Relaxed structures: Cs2MnNiI6

A uniaxial stress strained Cs2MnNiI6 along [1-100]. Positive strain is tensile. The atoms and the rest of the lattice relaxed, so that the only stress is the imposed one.

Cs2MnNiI6 (P-3m1), -1.2% uniaxial strain along [1-100], spin-polarized, relaxed in PBE (VASP):
{"group": "C2/m", "cell": {"a": 14.17, "b": 8.318, "c": 6.887, "beta": 90.11}, "sites": [["Cs", "4i", 0.166, 0.5, 0.2484], ["I", "4i", 0.1586, 0, 0.2402], ["I", "8j", 0.0795, 0.235, 0.761], ["Mn", "2c", 0, 0, 0.5], ["Ni", "2a", 0, 0, 0]]}

Cs2MnNiI6 (P-3m1), -2.4% uniaxial strain along [1-100], spin-polarized, relaxed in PBE (VASP):
{"group": "C2/m", "cell": {"a": 13.998, "b": 8.362, "c": 6.894, "beta": 90.22}, "sites": [["Cs", "4i", 0.1653, 0.5, 0.2488], ["I", "4i", 0.1599, 0, 0.241], ["I", "8j", 0.0803, 0.234, 0.7614], ["Mn", "2c", 0, 0, 0.5], ["Ni", "2a", 0, 0, 0]]}

Cs2MnNiI6 (P-3m1), -3.6% uniaxial strain along [1-100], spin-polarized, relaxed in PBE (VASP):
{"group": "C2/m", "cell": {"a": 13.826, "b": 8.414, "c": 6.902, "beta": 90.47}, "sites": [["Cs", "4i", 0.1644, 0.5, 0.2492], ["I", "4i", 0.1614, 0, 0.2427], ["I", "8j", 0.0811, 0.2327, 0.7623], ["Mn", "2c", 0, 0, 0.5], ["Ni", "2a", 0, 0, 0]]}

Cs2MnNiI6 (P-3m1), -3.6% uniaxial strain along [1-100], other dimensions held, spin-polarized, relaxed in PBE (VASP):
{"group": "C2/m", "cell": {"a": 13.826, "b": 8.281, "c": 6.879, "beta": 90.0}, "sites": [["Cs", "4i", 0.1649, 0.5, 0.2511], ["I", "4i", 0.1614, 0, 0.2399], ["I", "8j", 0.0811, 0.236, 0.7608], ["Mn", "2c", 0, 0, 0.5], ["Ni", "2a", 0, 0, 0]]}
